Computed properties of La6Sc2SO (Fm-3m)

La6Sc2SO was derived from La3ScO (Pm-3m) by replacing 50% of the O by S in an ordered pattern.

The geometry is from r2SCAN (our DFT code, 500 eV cutoff) under symmetry constraints. Values from the hybrid HSE06 (our DFT code) and PBEsol (our DFT code) follow a separate relaxation.

Computing times, on virtual CPUs of a shared AMD EPYC server
Method | k-points | One run
r2SCAN (our DFT code) | 6×6×6 | 55 s on 1 CPU
r2SCAN (VASP) | 6×6×6 | not given
PBEsol (our DFT code) | 6×6×6 | 28 s on 1 CPU
HLE17 (VASP) | 6×6×6 | not given
LAK (VASP) | 6×6×6 | not given
HSE06 (our DFT code) | 6×6×6 | 48 s on 8 CPUs
One run is the wall time to compute the 10-atom cell from scratch, at fixed geometry with those k-points, plus any analysis of its bands, orbitals and charges, which differs between methods.

The formation energy's elemental references include the S8 molecule. HSE06 tends to make a metal's bands too wide and its moments too large, so a GGA is often nearer to measurement. The density of states is a broadened average over interpolated bands, and can be 20% or more from the value at the Fermi level itself.

Formation energy (eV/atom): r2SCAN gives −1.006, HSE06 gives −0.962, PBEsol gives −0.919
Volume per atom (Å³): r2SCAN gives 30.67, HSE06 gives 30.64, PBEsol gives 28.99
Bulk modulus (GPa): HSE06 gives 52, PBEsol gives 56
Density of states within 0.4 eV of E_F (states/eV per atom): r2SCAN gives 1.18, HSE06 gives 0.93, PBEsol gives 1.23
Shear modulus (GPa): HSE06 gives 27, PBEsol gives 28
Debye temperature from elasticity (K): HSE06 gives 242, PBEsol gives 241

It has no band gap in r2SCAN, and the states at the Fermi level are mainly La d and Sc d. It has none in HSE06 either. HLE17 in the program VASP disagrees on the density of states within 0.4 eV of E_F, giving 2.52 states/eV per atom.

At 0 K, r2SCAN finds no imaginary vibration at the zone centre, though local-orbital LDA in the program CP2K finds a vibration that is very soft or unstable.

data_La6Sc2SO
_symmetry_space_group_name_H-M 'Fm-3m'
_symmetry_Int_Tables_number 225
_cell_length_a 10.706
_cell_length_b 10.706
_cell_length_c 10.706
_cell_angle_alpha 90
_cell_angle_beta 90
_cell_angle_gamma 90
loop_
_atom_site_label
_atom_site_fract_x
_atom_site_fract_y
_atom_site_fract_z
S1 0 0 0
O1 0 0 0.5
Sc1 0.25 0.25 0.25
La1 0 0 0.2632